Relaxed structures: TiTaO4

In TiTaO4, a fraction x of the Ta atoms was replaced by Nb. Every composition used one cell of 12 atoms with 2 of these sites, and the atoms and the lattice relaxed.

TiNbO4 (I-4m2), spin-polarized, relaxed in PBE (VASP):
{"group": "I-4m2", "cell": {"a": 3.924, "c": 9.802}, "sites": [["Nb", "2a", 0, 0, 0], ["O", "4e", 0, 0, 0.2066], ["O", "4f", 0, 0.5, 0.5416], ["Ti", "2d", 0, 0.5, 0.75]]}
